CeWO4 (C2/c)

CeWO4 was modelled from CeNbO4 (C2/c) by replacing Nb by W.

How was it computed?
Our DFT code relaxed the cell in PBEsol, with our DFT code's soft PAW datasets, plane waves to 420 eV, Gaussian smearing of 0.1 eV. That geometry also served for r2SCAN (VASP). A copy was also relaxed with the machine-learned potential CHGNet 0.3.0.

Computing times, on virtual CPUs of a shared AMD EPYC server
Method | k-points | One run
PBEsol (our DFT code) | 7×7×8 | 1.9 min on 4 CPUs
r2SCAN (VASP) | 7×7×8 | not given
HSE06 (our DFT code) | 7×7×8 | 46 min on 16 CPUs
CHGNet 0.3.0 | n/a | under 1 s on 1 CPU
One run is the wall time to compute the 12-atom cell from scratch, at fixed geometry with those k-points, plus any analysis of its bands, orbitals and charges, which differs between methods.

PBEsol often misses the gap of magnetic compounds like this one. Bulk CeWO4 was computed with parallel spins. At its relaxed geometry under PBEsol, the lower of two antiparallel starts ends within 15 meV per magnetic atom, so the true order is left open.

What does the calculation predict?
Property | Method and value
Formation energy (eV/atom) | PBEsol gives −2.657
Spin moment per atom (μB) | PBEsol gives 0.16, r2SCAN gives 0.03
Volume per atom (Å³) | PBEsol gives 12.70, CHGNet 0.3.0 gives 13.43
Bulk modulus (GPa) | CHGNet 0.3.0 gives 98

It has no band gap in PBEsol, and the states at the Fermi level are mainly Ce f. The hybrid HSE06 in our DFT code disagrees on the spin moment per atom, giving 0.33 μB.

What is known of its stability?
At 0 K, CHGNet 0.3.0 finds no imaginary vibration in a supercell of 24 atoms.

Where are the atoms?
The crystal is monoclinic (C2/c). Its primitive cell in extended XYZ format, in Å:
12
Lattice="3.3786 -5.6479 -0.0064 3.3786 5.6479 -0.0064 -3.124 0 3.9979" pbc="T T T"
O 2.259 -2.312 2.464
O 1.374 2.312 1.521
O -0.188 -2.312 3.52
O 3.821 2.312 0.465
O 4.317 -0.343 0.835
O -0.684 0.343 3.15
O 0.878 -0.343 1.151
O 2.755 0.343 2.834
W 2.598 1.01 0.993
W 1.036 -1.01 2.992
Ce 2.598 -4.127 0.993
Ce 1.036 4.127 2.992